Relaxed structures: ZnS

Films of ZnS with (10-10) faces were cut to different thicknesses. Each has the bulk's composition, and bare surfaces. The in-plane lattice was held at the bulk's, and all atoms relaxed.

The (10-10) surface of ZnS (P63mc), 16.7 Å film, relaxed in PBE:
40
Lattice="3.8471 0 0 0 12.5908 0 0 0 28.5477" pbc="T T F"
S 0 0.709 6.294
Zn 0 2.768 7.018
Zn 1.924 12.467 7.357
S 1.924 10.164 7.455
S 1.924 3.936 7.596
Zn 1.924 6.14 8.161
Zn 0 9.735 8.603
S 0 7.17 8.759
S 1.924 0.778 9.737
Zn 1.924 3.079 9.929
Zn 0 0.043 10.878
S 0 10.278 10.927
S 0 3.98 10.95
Zn 0 6.35 11.016
Zn 1.924 9.525 12.02
S 1.924 7.138 12.088
S 0 0.83 13.126
Zn 0 3.181 13.192
Zn 1.924 0.045 14.229
S 1.924 3.985 14.282
Zn 1.924 6.34 14.319
S 1.924 10.28 14.266
S 0 7.125 15.421
Zn 0 9.477 15.356
S 1.924 0.843 16.46
Zn 1.924 3.229 16.528
Zn 0 0.055 17.531
S 0 3.983 17.621
S 0 10.276 17.598
Zn 0 6.338 17.67
Zn 1.924 9.375 18.619
S 1.924 7.073 18.81
S 0 0.874 19.789
Zn 0 3.44 19.944
Zn 1.924 12.435 20.386
S 1.924 10.231 20.952
S 1.924 3.868 21.093
Zn 1.924 6.172 21.191
Zn 0 9.064 21.53
S 0 7.004 22.253
